Relaxed structures: Cs2H2FCl3

A uniaxial stress strained Cs2H2FCl3 along [100]. Positive strain is tensile. Indices refer to the conventional cell of the ordered crystal (Fmm2). The atoms and the rest of the lattice relaxed, so that the only stress is the imposed one.

Cs2H2FCl3 (Fmm2), relaxed in r2SCAN (our DFT code):
{"group": "Fmm2", "cell": {"a": 8.749, "b": 10.004, "c": 10.29}, "sites": [["Cl", "4a", 0, 0, 0.3775], ["Cl", "8c", 0, 0.1549, 0.7474], ["Cs", "8b", 0.25, 0.25, 0.497], ["F", "4a", 0, 0, 0.1008], ["H", "4a", 0, 0, 0.1966], ["H", "4a", 0, 0, 0.7446]]}

Cs2H2FCl3 (Fmm2), relaxed in PBEsol (our DFT code):
{"group": "Fmm2", "cell": {"a": 8.663, "b": 9.914, "c": 10.149}, "sites": [["Cl", "4a", 0, 0, 0.3797], ["Cl", "8c", 0, 0.1568, 0.7459], ["Cs", "8b", 0.25, 0.25, 0.4952], ["F", "4a", 0, 0, 0.1018], ["H", "4a", 0, 0, 0.2012], ["H", "4a", 0, 0, 0.7433]]}

Cs2H2FCl3 (Fmm2), relaxed in AM05 (VASP):
{"group": "Fmm2", "cell": {"a": 8.882, "b": 10.178, "c": 10.316}, "sites": [["Cl", "4a", 0, 0, 0.3789], ["Cl", "8c", 0, 0.1528, 0.7448], ["Cs", "8b", 0.25, 0.25, 0.4932], ["F", "4a", 0, 0, 0.106], ["H", "4a", 0, 0, 0.2046], ["H", "4a", 0, 0, 0.7427]]}

Cs2H2FCl3 (Fmm2), relaxed in LDA (CP2K):
{"group": "Fmm2", "cell": {"a": 8.47, "b": 9.553, "c": 9.894}, "sites": [["Cl", "4a", 0, 0, 0.3753], ["Cl", "8c", 0, 0.1615, 0.7485], ["Cs", "8b", 0.25, 0.25, 0.499], ["F", "4a", 0, 0, 0.0941], ["H", "4a", 0, 0, 0.1981], ["H", "4a", 0, 0, 0.7456]]}

Cs2H2FCl3 (Fmm2), -2.4% uniaxial strain along [100], relaxed in r2SCAN (our DFT code):
{"group": "Fmm2", "cell": {"a": 8.541, "b": 10.043, "c": 10.385}, "sites": [["Cl", "4a", 0, 0, 0.3757], ["Cl", "8c", 0, 0.1542, 0.7475], ["Cs", "8b", 0.25, 0.25, 0.4972], ["F", "4a", 0, 0, 0.1015], ["H", "4a", 0, 0, 0.1965], ["H", "4a", 0, 0, 0.745]]}

Cs2H2FCl3 (Fmm2), -2.4% uniaxial strain along [100], relaxed in PBEsol (our DFT code):
{"group": "Fmm2", "cell": {"a": 8.455, "b": 9.948, "c": 10.239}, "sites": [["Cl", "4a", 0, 0, 0.3778], ["Cl", "8c", 0, 0.1562, 0.7461], ["Cs", "8b", 0.25, 0.25, 0.4956], ["F", "4a", 0, 0, 0.1024], ["H", "4a", 0, 0, 0.2009], ["H", "4a", 0, 0, 0.7437]]}

Cs2H2FCl3 (Fmm2), -2.4% uniaxial strain along [100], relaxed in AM05 (VASP):
{"group": "Fmm2", "cell": {"a": 8.669, "b": 10.209, "c": 10.391}, "sites": [["Cl", "4a", 0, 0, 0.3775], ["Cl", "8c", 0, 0.1523, 0.7448], ["Cs", "8b", 0.25, 0.25, 0.4936], ["F", "4a", 0, 0, 0.1066], ["H", "4a", 0, 0, 0.2045], ["H", "4a", 0, 0, 0.7429]]}

Cs2H2FCl3 (Fmm2), -2.4% uniaxial strain along [100], relaxed in LDA (CP2K):
{"group": "Fmm2", "cell": {"a": 8.267, "b": 9.586, "c": 10.001}, "sites": [["Cl", "4a", 0, 0, 0.3727], ["Cl", "8c", 0, 0.1609, 0.749], ["Cs", "8b", 0.25, 0.25, 0.4994], ["F", "4a", 0, 0, 0.0946], ["H", "4a", 0, 0, 0.1976], ["H", "4a", 0, 0, 0.7464]]}

Cs2H2FCl3 (Fmm2), -1.2% uniaxial strain along [100], relaxed in r2SCAN (our DFT code):
{"group": "Fmm2", "cell": {"a": 8.646, "b": 10.024, "c": 10.337}, "sites": [["Cl", "4a", 0, 0, 0.3766], ["Cl", "8c", 0, 0.1546, 0.7475], ["Cs", "8b", 0.25, 0.25, 0.4971], ["F", "4a", 0, 0, 0.1011], ["H", "4a", 0, 0, 0.1965], ["H", "4a", 0, 0, 0.7448]]}

Cs2H2FCl3 (Fmm2), -1.2% uniaxial strain along [100], relaxed in PBEsol (our DFT code):
{"group": "Fmm2", "cell": {"a": 8.559, "b": 9.931, "c": 10.194}, "sites": [["Cl", "4a", 0, 0, 0.3788], ["Cl", "8c", 0, 0.1565, 0.746], ["Cs", "8b", 0.25, 0.25, 0.4954], ["F", "4a", 0, 0, 0.1021], ["H", "4a", 0, 0, 0.2011], ["H", "4a", 0, 0, 0.7435]]}

Cs2H2FCl3 (Fmm2), -1.2% uniaxial strain along [100], relaxed in AM05 (VASP):
{"group": "Fmm2", "cell": {"a": 8.776, "b": 10.193, "c": 10.354}, "sites": [["Cl", "4a", 0, 0, 0.3782], ["Cl", "8c", 0, 0.1525, 0.7448], ["Cs", "8b", 0.25, 0.25, 0.4934], ["F", "4a", 0, 0, 0.1063], ["H", "4a", 0, 0, 0.2046], ["H", "4a", 0, 0, 0.7428]]}

Cs2H2FCl3 (Fmm2), -1.2% uniaxial strain along [100], relaxed in LDA (CP2K):
{"group": "Fmm2", "cell": {"a": 8.368, "b": 9.569, "c": 9.949}, "sites": [["Cl", "4a", 0, 0, 0.3741], ["Cl", "8c", 0, 0.1612, 0.7487], ["Cs", "8b", 0.25, 0.25, 0.4992], ["F", "4a", 0, 0, 0.0945], ["H", "4a", 0, 0, 0.198], ["H", "4a", 0, 0, 0.746]]}

Cs2H2FCl3 (Fmm2), +1.2% uniaxial strain along [100], relaxed in r2SCAN (our DFT code):
{"group": "Fmm2", "cell": {"a": 8.856, "b": 9.986, "c": 10.242}, "sites": [["Cl", "4a", 0, 0, 0.3784], ["Cl", "8c", 0, 0.1552, 0.7474], ["Cs", "8b", 0.25, 0.25, 0.4969], ["F", "4a", 0, 0, 0.1004], ["H", "4a", 0, 0, 0.1966], ["H", "4a", 0, 0, 0.7444]]}

Cs2H2FCl3 (Fmm2), +1.2% uniaxial strain along [100], relaxed in PBEsol (our DFT code):
{"group": "Fmm2", "cell": {"a": 8.767, "b": 9.897, "c": 10.104}, "sites": [["Cl", "4a", 0, 0, 0.3806], ["Cl", "8c", 0, 0.1571, 0.7458], ["Cs", "8b", 0.25, 0.25, 0.495], ["F", "4a", 0, 0, 0.1015], ["H", "4a", 0, 0, 0.2013], ["H", "4a", 0, 0, 0.7431]]}

Cs2H2FCl3 (Fmm2), +1.2% uniaxial strain along [100], relaxed in AM05 (VASP):
{"group": "Fmm2", "cell": {"a": 8.989, "b": 10.163, "c": 10.281}, "sites": [["Cl", "4a", 0, 0, 0.3796], ["Cl", "8c", 0, 0.153, 0.7448], ["Cs", "8b", 0.25, 0.25, 0.493], ["F", "4a", 0, 0, 0.1058], ["H", "4a", 0, 0, 0.2047], ["H", "4a", 0, 0, 0.7426]]}

Cs2H2FCl3 (Fmm2), +1.2% uniaxial strain along [100], relaxed in LDA (CP2K):
{"group": "Fmm2", "cell": {"a": 8.571, "b": 9.536, "c": 9.839}, "sites": [["Cl", "4a", 0, 0, 0.3765], ["Cl", "8c", 0, 0.1618, 0.7484], ["Cs", "8b", 0.25, 0.25, 0.4988], ["F", "4a", 0, 0, 0.0937], ["H", "4a", 0, 0, 0.1983], ["H", "4a", 0, 0, 0.7453]]}

Cs2H2FCl3 (Fmm2), +2.4% uniaxial strain along [100], relaxed in r2SCAN (our DFT code):
{"group": "Fmm2", "cell": {"a": 8.961, "b": 9.968, "c": 10.196}, "sites": [["Cl", "4a", 0, 0, 0.3792], ["Cl", "8c", 0, 0.1555, 0.7473], ["Cs", "8b", 0.25, 0.25, 0.4967], ["F", "4a", 0, 0, 0.1], ["H", "4a", 0, 0, 0.1967], ["H", "4a", 0, 0, 0.7442]]}

Cs2H2FCl3 (Fmm2), +2.4% uniaxial strain along [100], relaxed in PBEsol (our DFT code):
{"group": "Fmm2", "cell": {"a": 8.871, "b": 9.88, "c": 10.06}, "sites": [["Cl", "4a", 0, 0, 0.3815], ["Cl", "8c", 0, 0.1573, 0.7458], ["Cs", "8b", 0.25, 0.25, 0.4948], ["F", "4a", 0, 0, 0.1012], ["H", "4a", 0, 0, 0.2015], ["H", "4a", 0, 0, 0.7428]]}

Cs2H2FCl3 (Fmm2), +2.4% uniaxial strain along [100], relaxed in AM05 (VASP):
{"group": "Fmm2", "cell": {"a": 9.095, "b": 10.15, "c": 10.247}, "sites": [["Cl", "4a", 0, 0, 0.3802], ["Cl", "8c", 0, 0.1533, 0.7448], ["Cs", "8b", 0.25, 0.25, 0.4927], ["F", "4a", 0, 0, 0.1056], ["H", "4a", 0, 0, 0.2048], ["H", "4a", 0, 0, 0.7426]]}

Cs2H2FCl3 (Fmm2), +2.4% uniaxial strain along [100], relaxed in LDA (CP2K):
{"group": "Fmm2", "cell": {"a": 8.673, "b": 9.521, "c": 9.784}, "sites": [["Cl", "4a", 0, 0, 0.3777], ["Cl", "8c", 0, 0.1621, 0.7482], ["Cs", "8b", 0.25, 0.25, 0.4987], ["F", "4a", 0, 0, 0.0933], ["H", "4a", 0, 0, 0.1984], ["H", "4a", 0, 0, 0.745]]}

Cs2H2FCl3 (Fmm2), +2.4% uniaxial strain along [100], other dimensions held, relaxed in r2SCAN (our DFT code):
{"group": "Fmm2", "cell": {"a": 8.961, "b": 10.005, "c": 10.289}, "sites": [["Cl", "4a", 0, 0, 0.3793], ["Cl", "8c", 0, 0.1551, 0.7467], ["Cs", "8b", 0.25, 0.25, 0.496], ["F", "4a", 0, 0, 0.1021], ["H", "4a", 0, 0, 0.1978], ["H", "4a", 0, 0, 0.7437]]}

Cs2H2FCl3 (Fmm2), +2.4% uniaxial strain along [100], other dimensions held, relaxed in PBEsol (our DFT code):
{"group": "Fmm2", "cell": {"a": 8.871, "b": 9.914, "c": 10.149}, "sites": [["Cl", "4a", 0, 0, 0.3815], ["Cl", "8c", 0, 0.1569, 0.7452], ["Cs", "8b", 0.25, 0.25, 0.4941], ["F", "4a", 0, 0, 0.1032], ["H", "4a", 0, 0, 0.2025], ["H", "4a", 0, 0, 0.7424]]}

Cs2H2FCl3 (Fmm2), +2.4% uniaxial strain along [100], other dimensions held, relaxed in AM05 (VASP):
{"group": "Fmm2", "cell": {"a": 9.095, "b": 10.178, "c": 10.316}, "sites": [["Cl", "4a", 0, 0, 0.3801], ["Cl", "8c", 0, 0.1529, 0.7445], ["Cs", "8b", 0.25, 0.25, 0.4922], ["F", "4a", 0, 0, 0.107], ["H", "4a", 0, 0, 0.2055], ["H", "4a", 0, 0, 0.7422]]}

Cs2H2FCl3 (Fmm2), +2.4% uniaxial strain along [100], other dimensions held, relaxed in LDA (CP2K):
{"group": "Fmm2", "cell": {"a": 8.673, "b": 9.553, "c": 9.894}, "sites": [["Cl", "4a", 0, 0, 0.3777], ["Cl", "8c", 0, 0.1618, 0.7474], ["Cs", "8b", 0.25, 0.25, 0.4978], ["F", "4a", 0, 0, 0.0961], ["H", "4a", 0, 0, 0.2], ["H", "4a", 0, 0, 0.7441]]}
